Relaxed structures: In7GaP2As6

One point defect at a time was put into In7GaP2As6: Ga-on-As antisite (site 2 of 4); As vacancy (site 3 of 4). The perfect cell has 32 atoms. Its lattice was held, and the atoms relaxed.

A neutral Ga-on-As antisite (site 2 of 4) in In7GaP2As6 (Pmm2), 32-atom cell, spin-polarized, relaxed in r2SCAN:
32
Lattice="8.4882 0 0 0 8.4919 0 -4.2441 0 12.0053" pbc="T T T"
As 2.102 2.152 1.467
As 6.386 2.152 1.467
As 2.102 6.34 1.467
As 6.386 6.34 1.467
In 2.129 0 2.956
In 6.36 0 2.956
In 2.117 4.246 3.08
In 6.371 4.246 3.08
As 0 0 4.504
Ga 4.244 0 4.504
P 0 4.246 4.563
P 4.244 4.246 4.553
In 0 2.137 6.036
In 4.244 2.138 6.045
In 0 6.355 6.036
In 4.244 6.354 6.045
As -2.116 2.06 7.598
As 2.116 2.06 7.598
As -2.116 6.432 7.598
As 2.116 6.432 7.598
Ga -2.111 0 8.977
Ga 2.111 0 8.977
In -2.1 4.246 9.085
In 2.1 4.246 9.085
As 4.244 0 10.326
As 0 0 10.356
P 0 4.246 10.531
P 4.244 4.246 10.46
In 0 2.133 11.947
In 4.244 2.143 11.895
In 4.244 6.349 11.895
In 0 6.359 11.947

A neutral Ga-on-As antisite (site 2 of 4) in In7GaP2As6 (Pmm2), 32-atom cell, spin-polarized, relaxed in PBEsol:
32
Lattice="8.455 0 0 0 8.4727 0 -4.2275 0 11.9638" pbc="T T T"
As 2.094 2.15 1.465
As 6.361 2.15 1.465
As 2.094 6.323 1.465
As 6.361 6.323 1.465
In 2.121 0 2.945
In 6.334 0 2.945
In 2.108 4.236 3.074
In 6.347 4.236 3.074
As 0 0 4.489
Ga 4.227 0 4.494
P 0 4.236 4.547
P 4.227 4.236 4.535
In 0 2.136 6.012
In 4.227 2.14 6.019
In 0 6.336 6.012
In 4.227 6.333 6.019
As -2.109 2.056 7.569
As 2.109 2.056 7.569
As -2.109 6.417 7.569
As 2.109 6.417 7.569
Ga -2.103 0 8.948
Ga 2.103 0 8.948
In -2.091 4.236 9.051
In 2.091 4.236 9.051
As 0 0 10.324
As 4.228 0 10.294
P 4.227 4.236 10.421
P 0 4.236 10.494
In 0 2.129 11.906
In 4.227 2.14 11.852
In 0 6.343 11.906
In 4.227 6.333 11.852

A neutral As vacancy (site 3 of 4) in In7GaP2As6 (Pmm2), 32-atom cell, spin-polarized, relaxed in r2SCAN:
31
Lattice="8.4882 0 0 0 8.4919 0 -4.2441 0 12.0053" pbc="T T T"
As 6.366 2.161 1.433
As 6.366 6.338 1.398
As 2.122 2.181 1.494
As 2.122 6.423 1.553
In 6.366 0.004 2.947
In 2.122 0.115 3.105
In 2.122 4.272 3.111
In 6.366 4.275 3.056
As -0.069 0.185 4.598
As 4.313 0.185 4.598
P -0.021 4.315 4.562
P 4.265 4.315 4.562
In 0.013 6.455 5.992
In 4.231 6.455 5.992
In -0.198 2.34 6.256
In 4.443 2.34 6.256
As -2.122 6.322 7.538
As 2.122 2.059 7.576
As 2.122 6.39 7.576
In -2.122 3.807 8.584
Ga 2.122 8.458 8.896
In 2.122 4.201 9.13
Ga -2.122 8 9.258
P -0.129 4.192 10.357
P 4.373 4.192 10.357
As 0.019 8.476 10.351
As 4.225 8.476 10.351
In -0.026 2.175 11.91
In 4.27 2.175 11.91
In -4.178 6.266 11.899
In -0.066 6.266 11.899

A neutral As vacancy (site 3 of 4) in In7GaP2As6 (Pmm2), 32-atom cell, spin-polarized, relaxed in PBEsol:
31
Lattice="8.455 0 0 0 8.4727 0 -4.2275 0 11.9638" pbc="T T T"
As 6.341 2.158 1.431
As 6.341 6.316 1.382
As 2.114 2.177 1.492
As 2.114 6.408 1.56
In 6.341 8.468 2.927
In 6.341 4.266 3.045
In 2.114 0.12 3.103
In 2.114 4.257 3.109
P -0.025 4.305 4.549
P 4.253 4.305 4.549
As -0.075 0.191 4.587
As 4.303 0.191 4.587
In 0.013 6.44 5.969
In 4.215 6.44 5.969
In -0.219 2.339 6.239
In 4.447 2.339 6.239
As 2.114 2.056 7.539
As -2.114 6.294 7.511
As 2.114 6.368 7.55
In -2.114 3.794 8.554
Ga 2.114 8.439 8.864
In 2.114 4.187 9.098
Ga -2.114 7.988 9.225
P -0.135 4.182 10.313
P 4.363 4.182 10.313
As 0.027 8.461 10.321
As 4.201 8.461 10.321
In -0.025 2.175 11.869
In 4.252 2.175 11.869
In -4.153 6.251 11.851
In -0.075 6.251 11.851
